Relaxed structures: CoTa2O6

In CoTa2O6, the spins of the Co atoms were started parallel, alternating in sign from one plane of Co to the next, or absent. The atoms, the lattice and the sizes of the moments relaxed in each state.

CoTa2O6 (P42/mnm), spins ferromagnetic, relaxed in r2SCAN (VASP):
{"group": "P4_2/mnm", "cell": {"a": 4.749, "c": 9.138}, "sites": [["Co", "2a", 0, 0, 0], ["O", "4f", 0.1902, 0.8098, 0.5], ["O", "8j", 0.2042, 0.7958, 0.1754], ["Ta", "4e", 0, 0, 0.3308]]}

CoTa2O6 (P42/mnm), spins ferromagnetic, relaxed in PBEsol (VASP):
{"group": "P4_2/mnm", "cell": {"a": 4.753, "c": 9.003}, "sites": [["Co", "2a", 0, 0, 0], ["O", "4f", 0.1921, 0.8079, 0.5], ["O", "8j", 0.2047, 0.7953, 0.1729], ["Ta", "4e", 0, 0, 0.3297]]}

CoTa2O6 (P42/mnm), spins alternating (001) planes, relaxed in r2SCAN (VASP):
{"group": "P4_2/mnm", "cell": {"a": 4.749, "c": 9.139}, "sites": [["Co", "2a", 0, 0, 0], ["O", "4f", 0.1902, 0.8098, 0.5], ["O", "8j", 0.2042, 0.7958, 0.1755], ["Ta", "4e", 0, 0, 0.3308]]}

CoTa2O6 (P42/mnm), spins alternating (001) planes, relaxed in PBEsol (VASP):
{"group": "P4_2/mnm", "cell": {"a": 4.751, "c": 9.014}, "sites": [["Co", "2a", 0, 0, 0], ["O", "4f", 0.1921, 0.8079, 0.5], ["O", "8j", 0.2046, 0.7954, 0.1731], ["Ta", "4e", 0, 0, 0.3298]]}

CoTa2O6 (P42/mnm), no spin, relaxed in r2SCAN (VASP):
{"group": "P4_2/mnm", "cell": {"a": 4.681, "c": 8.949}, "sites": [["Co", "2a", 0, 0, 0], ["O", "4f", 0.1995, 0.8005, 0.5], ["O", "8j", 0.1966, 0.8034, 0.1642], ["Ta", "4e", 0, 0, 0.3344]]}

CoTa2O6 (P42/mnm), no spin, relaxed in PBEsol (VASP):
{"group": "P4_2/mnm", "cell": {"a": 4.678, "c": 8.851}, "sites": [["Co", "2a", 0, 0, 0], ["O", "4f", 0.2014, 0.7986, 0.5], ["O", "8j", 0.1966, 0.8034, 0.1622], ["Ta", "4e", 0, 0, 0.3337]]}
